Crystal record: Sn5Ge2Si3 (R3m)

The starting structure is that of Si (Fd-3m), with 1/2 of the Si replaced by Sn and 1/5 of the Si replaced by Ge in one ordered arrangement.

We optimised the atoms and lattice with plane-wave PBE in Quantum ESPRESSO, keeping the symmetry. For comparison we relaxed it with the machine-learned potential PET-MAD-S 1.6.

Computing times, on virtual CPUs of a shared server
Method | k-points | One run
PBE (Quantum ESPRESSO) | 8×8×8 | 6.3 min on 8 CPUs
r2SCAN+rVV10 (VASP) | 8×8×8 | not given
PET-MAD-S 1.6 | n/a | under 1 s on 1 CPU
One run is the wall time to compute the 10-atom cell from scratch, at fixed geometry with those k-points, plus any analysis of its bands, orbitals and charges, which differs between methods.

The density of states is a broadened average over interpolated bands, and can be 20% or more from the value at the Fermi level itself.

The crystal is trigonal (R3m). Its primitive cell in POSCAR format:
Sn5Ge2Si3
1.0
0 -2.1612 3.7433
0 -2.1612 -3.7433
17.8008 2.1612 -1.2478
Si Ge Sn
3 2 5
Direct
0.8933 0.9466 0.8399
0.8047 0.9024 0.707
0.4928 0.7464 0.2392
0.1121 0.5561 0.6682
0.402 0.701 0.103
0.5925 0.2962 0.8887
0.2991 0.1495 0.4486
0.0114 0.5057 0.5171
0.1918 0.0959 0.2877
0.7004 0.3502 0.0505

At 0 K, PET-MAD-S 1.6 finds no imaginary vibration in a supercell of 40 atoms. In PBE it is unstable against its elements.

Formation energy (eV/atom): PBE gives 0.120, PET-MAD-S 1.6 gives 0.121
Volume per atom (Å³): PBE gives 28.80, PET-MAD-S 1.6 gives 27.97
Bulk modulus (GPa): PET-MAD-S 1.6 gives 53
Density of states at E_F (states/eV per atom): PBE gives 0.10

It has no band gap in PBE.